Computed properties of CaMgLa2 (P4mm)

The starting structure is a calculated one from the Alexandria database (agm003173534).

Our DFT code relaxed the cell in r2SCAN, with our DFT code's soft PAW datasets, plane waves to 500 eV, Gaussian smearing of 0.1 eV. That geometry also served for the hybrid HSE06 (our DFT code). A copy was also relaxed with PBEsol (our DFT code) and the machine-learned potential MACE-MPA-0.

Computing times, on virtual CPUs of a shared AMD EPYC server
Method | k-points | One run
r2SCAN (our DFT code) | 10×10×4 | 51 s on 1 CPU
r2SCAN (VASP) | 10×10×4 | not given
PBEsol (our DFT code) | 10×10×4 | 38 s on 1 CPU
r2SCAN+SOC (our DFT code) | 10×10×4 | 2 min on 1 CPU
HSE06 (our DFT code) | 10×10×4 | 57 s on 6 CPUs
MACE-MPA-0 | n/a | under 1 s on 1 CPU
One run is the wall time to compute the 4-atom cell from scratch, at fixed geometry with those k-points, plus any analysis of its bands, orbitals and charges, which differs between methods.

The Fermi velocity is from interpolated bands, which at times puts it 10 to 20% too low. HSE06 tends to make a metal's bands too wide and its moments too large, so a GGA is often nearer to measurement. The density of states is a broadened average over interpolated bands, and can be 20% or more from the value at the Fermi level itself.

data_CaMgLa2
_symmetry_space_group_name_H-M 'P4mm'
_symmetry_Int_Tables_number 99
_cell_length_a 3.758
_cell_length_b 3.758
_cell_length_c 9.994
_cell_angle_alpha 90
_cell_angle_beta 90
_cell_angle_gamma 90
loop_
_atom_site_label
_atom_site_fract_x
_atom_site_fract_y
_atom_site_fract_z
Mg1 0.5 0.5 0.7771
Ca1 0 0 0.9985
La1 0 0 0.5507
La2 0.5 0.5 0.2956

At 0 K, PBEsol finds no imaginary vibration at the zone centre.

Property | r2SCAN | HSE06 | PBEsol | MACE-MPA-0
Formation energy (eV/atom) | −0.020 | n/a | −0.013 | −0.029
Volume per atom (Å³) | 35.28 | n/a | 32.91 | 34.92
Bulk modulus (GPa) | n/a | n/a | 25 | 25
Density of states at E_F (states/eV per atom) | 1.17 | 0.99 | 1.16 | n/a
Shear modulus (GPa) | n/a | n/a | 16 | 18
Debye temperature from elasticity (K) | n/a | n/a | 198 | 212
Highest phonon at Γ (cm⁻¹) | n/a | n/a | 194 | 183
Mean Fermi velocity (10⁵ m/s) | 3.0 | 3.6 | 2.9 | n/a

It has no band gap in r2SCAN, and the states at the Fermi level are mainly La d. It has none in HSE06 either.